Computed properties of Ti5Zn2 (C2/m)

Ti5Zn2 was modelled from Ti5In2 (C2/m) by replacing In by Zn.

We optimised the atoms and lattice with plane-wave r2SCAN in VASP, keeping the symmetry. For comparison we relaxed it with PBEsol (Quantum ESPRESSO) and the machine-learned potential PET-OMat-S.

Computing times, on virtual CPUs of a shared AMD EPYC server
Method | k-points | One run
r2SCAN (VASP) | 10×10×6 | not given
PBEsol (Quantum ESPRESSO) | 10×10×6 | 3.9 min on 16 CPUs
PET-OMat-S | n/a | under 1 s on 1 CPU
One run is the wall time to compute the 7-atom cell from scratch, at fixed geometry with those k-points, plus any analysis of its bands, orbitals and charges, which differs between methods.

The density of states is a broadened average over interpolated bands, and can be 20% or more from the value at the Fermi level itself.

Monoclinic, C2/m (No. 12), with a = 9.347 Å, b = 3.801 Å, c = 6.375 Å, β = 96.9°
Ti 2a (0, 0, 0), 4i (0.144, 0, 0.426), 4i (0.725, 0, 0.144)
Zn 4i (0.431, 0, 0.288)

At 0 K, PET-OMat-S finds no imaginary vibration in a supercell of 56 atoms.

Property | r2SCAN | PBEsol | PET-OMat-S
Formation energy (eV/atom) | −0.093 | −0.105 | −0.106
Volume per atom (Å³) | 16.06 | 15.53 | 16.26
Bulk modulus (GPa) | n/a | n/a | 104
Density of states at E_F (states/eV per atom) | 1.15 | 1.18 | n/a

It has no band gap in r2SCAN, and the states at the Fermi level are mainly Ti d.